Relaxed structures: Na2ScCrO4

In Na2ScCrO4, every Cr atom was replaced by Ti, Mn, Fe or Co. Each began in the structure of Na2ScCrO4, and the atoms and the lattice relaxed within its symmetry.

Na2ScCrO4 (P2/m), spin-polarized, relaxed in PBEsol (VASP):
{"group": "P2/m", "cell": {"a": 5.249, "b": 3.072, "c": 5.66, "beta": 108.35}, "sites": [["Cr", "1g", 0.5, 0, 0.5], ["Na", "1a", 0, 0, 0], ["Na", "1e", 0.5, 0.5, 0], ["O", "2m", 0.2441, 0, 0.7042], ["O", "2n", 0.2791, 0.5, 0.3013], ["Sc", "1f", 0, 0.5, 0.5]]}

Na2ScCrO4 (P2/m), spin-polarized, relaxed in SCAN+rVV10 (VASP):
{"group": "P2/m", "cell": {"a": 5.269, "b": 3.07, "c": 5.61, "beta": 108.47}, "sites": [["Cr", "1g", 0.5, 0, 0.5], ["Na", "1a", 0, 0, 0], ["Na", "1e", 0.5, 0.5, 0], ["O", "2m", 0.2445, 0, 0.7064], ["O", "2n", 0.2765, 0.5, 0.2979], ["Sc", "1f", 0, 0.5, 0.5]]}

Na2ScTiO4 (P2/m), spin-polarized, relaxed in PBEsol (VASP):
{"group": "P2/m", "cell": {"a": 5.333, "b": 3.063, "c": 5.705, "beta": 108.08}, "sites": [["Na", "1a", 0, 0, 0], ["Na", "1e", 0.5, 0.5, 0], ["O", "2m", 0.2438, 0, 0.7055], ["O", "2n", 0.271, 0.5, 0.2943], ["Sc", "1f", 0, 0.5, 0.5], ["Ti", "1g", 0.5, 0, 0.5]]}

Na2ScMnO4 (P2/m), spin-polarized, unstable to distortion according to a learned potential, relaxed in PBEsol (VASP):
{"group": "P2/m", "cell": {"a": 5.218, "b": 3.146, "c": 5.638, "beta": 107.29}, "sites": [["Mn", "1g", 0.5, 0, 0.5], ["Na", "1a", 0, 0, 0], ["Na", "1e", 0.5, 0.5, 0], ["O", "2m", 0.2502, 0, 0.6959], ["O", "2n", 0.2659, 0.5, 0.2911], ["Sc", "1f", 0, 0.5, 0.5]]}

Na2ScFeO4 (P2/m), spin-polarized, relaxed in PBEsol (VASP):
{"group": "P2/m", "cell": {"a": 5.317, "b": 3.09, "c": 5.683, "beta": 108.31}, "sites": [["Fe", "1g", 0.5, 0, 0.5], ["Na", "1a", 0, 0, 0], ["Na", "1e", 0.5, 0.5, 0], ["O", "2m", 0.2397, 0, 0.7045], ["O", "2n", 0.2708, 0.5, 0.2957], ["Sc", "1f", 0, 0.5, 0.5]]}

Na2ScCoO4 (P2/m), relaxed in PBEsol (VASP):
{"group": "P2/m", "cell": {"a": 5.111, "b": 3.031, "c": 5.659, "beta": 108.42}, "sites": [["Co", "1g", 0.5, 0, 0.5], ["Na", "1a", 0, 0, 0], ["Na", "1e", 0.5, 0.5, 0], ["O", "2m", 0.2491, 0, 0.7061], ["O", "2n", 0.2889, 0.5, 0.3058], ["Sc", "1f", 0, 0.5, 0.5]]}

Na2ScCoO4 (P2/m), relaxed in SCAN+rVV10 (VASP):
{"group": "P2/m", "cell": {"a": 5.141, "b": 3.024, "c": 5.6, "beta": 108.34}, "sites": [["Co", "1g", 0.5, 0, 0.5], ["Na", "1a", 0, 0, 0], ["Na", "1e", 0.5, 0.5, 0], ["O", "2m", 0.2499, 0, 0.7071], ["O", "2n", 0.2853, 0.5, 0.3021], ["Sc", "1f", 0, 0.5, 0.5]]}

Na2ScCoO4 (P2/m), relaxed in HSE06 (VASP):
{"group": "P2/m", "cell": {"a": 5.166, "b": 3.028, "c": 5.652, "beta": 108.23}, "sites": [["Co", "1g", 0.5, 0, 0.5], ["Na", "1a", 0, 0, 0], ["Na", "1e", 0.5, 0.5, 0], ["O", "2m", 0.2497, 0, 0.7026], ["O", "2n", 0.2867, 0.5, 0.3061], ["Sc", "1f", 0, 0.5, 0.5]]}

Na2ScTiO4 (P2/m), held on the lattice of Na2ScCrO4, spin-polarized, relaxed in r2SCAN (VASP):
{"group": "P2/m", "cell": {"a": 5.289, "b": 3.081, "c": 5.64, "beta": 108.45}, "sites": [["Na", "1a", 0, 0, 0], ["Na", "1e", 0.5, 0.5, 0], ["O", "2m", 0.2443, 0, 0.7092], ["O", "2n", 0.2686, 0.5, 0.2915], ["Sc", "1f", 0, 0.5, 0.5], ["Ti", "1g", 0.5, 0, 0.5]]}

Na2ScTiO4 (P2/m), held on the lattice of Na2ScCrO4, spin-polarized, relaxed in PBEsol (VASP):
{"group": "P2/m", "cell": {"a": 5.249, "b": 3.072, "c": 5.66, "beta": 108.35}, "sites": [["Na", "1a", 0, 0, 0], ["Na", "1e", 0.5, 0.5, 0], ["O", "2m", 0.2454, 0, 0.7079], ["O", "2n", 0.2702, 0.5, 0.2921], ["Sc", "1f", 0, 0.5, 0.5], ["Ti", "1g", 0.5, 0, 0.5]]}
